Orthorhombic TaVP2 from first principles

TaVP2 was modelled from NbVP2 (Imm2; itself made from NbAs by substitution) by replacing Nb by Ta.

How was it computed?
PBE: plane-wave DFT (GPAW), gave the structure
MACE-MPA-0: machine-learned potential, relaxed for itself

Computing times, on virtual CPUs of a shared server
Method | k-points | One run
PBE (GPAW) | 11×11×11 | 2.7 min on 8 CPUs
SCAN (VASP) | 11×11×11 | not given
MACE-MPA-0 | n/a | under 1 s on 1 CPU
One run is the wall time to compute the 4-atom cell from scratch, at fixed geometry with those k-points, plus any analysis of its bands, orbitals and charges, which differs between methods.

The density of states is a broadened average over interpolated bands, and can be 20% or more from the value at the Fermi level itself. The orbitals' densities at the program's own Fermi level add up to more than the PBE density of states. Two such values in three are over 10% too low, and some by half. The formation energy's elemental references include orthorhombic P. The Fermi velocity is from interpolated bands, which at times puts it 10 to 20% too low.

Where are the atoms?
Orthorhombic, Imm2 (No. 44), with a = 3.236 Å, b = 3.295 Å, c = 11.057 Å
P 2a (0, 0, 0.0764), 2b (1/2, 0, 0.3397)
V 2a (0, 0, 0.5012)
Ta 2b (0, 1/2, 0.2487)

What does the calculation predict?
Formation energy (eV/atom): PBE gives −0.875, MACE-MPA-0 gives −0.831
Volume per atom (Å³): PBE gives 14.74, MACE-MPA-0 gives 14.39
Bulk modulus (GPa): MACE-MPA-0 gives 202
Density of states at E_F (states/eV per atom): PBE gives 0.23
Mean Fermi velocity (10⁵ m/s): PBE gives 2.6

It has no band gap in PBE, and the states at the Fermi level are mainly V d and Ta d.

What is known of its stability?
At 0 K, MACE-MPA-0 finds no imaginary vibration in a supercell of 16 atoms.